Orthorhombic TbSm2FeSi2 from first principles

The starting structure is that of Sm3NiSi2 (Pnma), with the Sm on one of its sites replaced by Tb, and Ni replaced by Fe.

Method
VASP relaxed the atoms and the lattice in PBE, with PBE PAW potentials (Si, Fe_pv, Sm_3, Tb_3), a 520 eV cutoff, Gaussian smearing of 0.1 eV and 2×6×3 k-points along the computed cell's own vectors. The spins are collinear and spin–orbit coupling is left out, so no moment has an orbital part. An atom's moment is the part within a sphere round it, so the atoms' moments needn't add up to the cell's. In a test, such moments on V to Ni lay typically 0.2 to 0.4 μB from measured ordered moments. In a test, a search of spin orders like the one below ended with antiparallel spins for three in four known antiferromagnets, and with parallel ones for seven in eight ferromagnets.

Computing times, on virtual CPUs of a shared server
Method | k-points | Work | Runs | Total CPU time
PBE (VASP) | 2×6×3 | 1 cell of 24 atoms, relaxed | 6 | 9.3 h
A total includes any relaxation, mostly from another method's geometry, and further runs for band edges, spin states, other properties or references, whose cells and meshes can differ.

The 4f electrons of Sm are frozen in the core, as in Sm³⁺, so no computed moment includes theirs. By Hund's rules the free ion has 0.71 μB, from spin and orbit together, and a crystal's field can lower that. The 4f electrons of Tb are frozen in the core, as in Tb³⁺, so no computed moment includes theirs. By Hund's rules the free ion has 9 μB, from spin and orbit together, and a crystal's field can lower that. The PBE formation energy is against the pure elements, each relaxed by the same method, and has no fitted corrections. In a test on known compounds, such values lay typically 0.05 eV per atom from measured enthalpies, and over 0.18 in one case of ten. It doesn't show whether the crystal is stable against other compounds.

Results
Net spin moment of the 24-atom cell, without the 4f electrons of Sm and Tb: PBE gives 0.00 μB
Formation energy: PBE gives −0.544 eV/atom
Volume: PBE gives 22.66 Å³ per atom

In PBE the state given has antiparallel spins that cancel, and no gap or one of under 0.1 eV. Its spins started with sizes of 3 μB on Fe. The crystal was first relaxed from a start with parallel spins, and two other patterns of signs were then tried at that geometry. The lower lay 6 meV per atom of Fe below the first state, so it was relaxed in its turn and is the one given. The first had parallel spins, with a net moment of 3.16 μB for this cell. So small a difference leaves the true order open. The relaxation kept the symmetry of the atoms and their starting spins. Any distortions of under 0.02 Å were then averaged out.

Structure
The crystal is orthorhombic (Pnma). Its 24-atom cell in POSCAR format:
TbSm2FeSi2
1.0
11.6174 0 0
0 4.148 0
0 0 11.2854
Si Fe Sm Tb
8 4 8 4
Direct
0.3042 0.25 0.4902
0.4689 0.25 0.8148
0.9689 0.25 0.6852
0.1958 0.75 0.9902
0.6958 0.75 0.5098
0.8042 0.25 0.0098
0.5311 0.75 0.1852
0.0311 0.75 0.3148
0.6294 0.25 0.1347
0.3706 0.75 0.8653
0.1294 0.25 0.3653
0.8706 0.75 0.6347
0.1201 0.75 0.5593
0.7858 0.75 0.2026
0.7142 0.25 0.7026
0.2142 0.25 0.7974
0.8799 0.25 0.4407
0.2858 0.75 0.2974
0.6201 0.75 0.9407
0.3799 0.25 0.0593
0.5578 0.25 0.3748
0.4422 0.75 0.6252
0.9422 0.75 0.8748
0.0578 0.25 0.1252

Spin moments in μB, without the 4f electrons of Sm and Tb, in the same order of atoms:
PBE: 0.00 0.00 0.00 0.00 0.00 0.00 0.00 0.00 1.32 −1.32 −1.32 1.32 0.05 −0.12 −0.12 0.12 −0.05 0.12 −0.05 0.05 −0.07 0.07 −0.07 0.07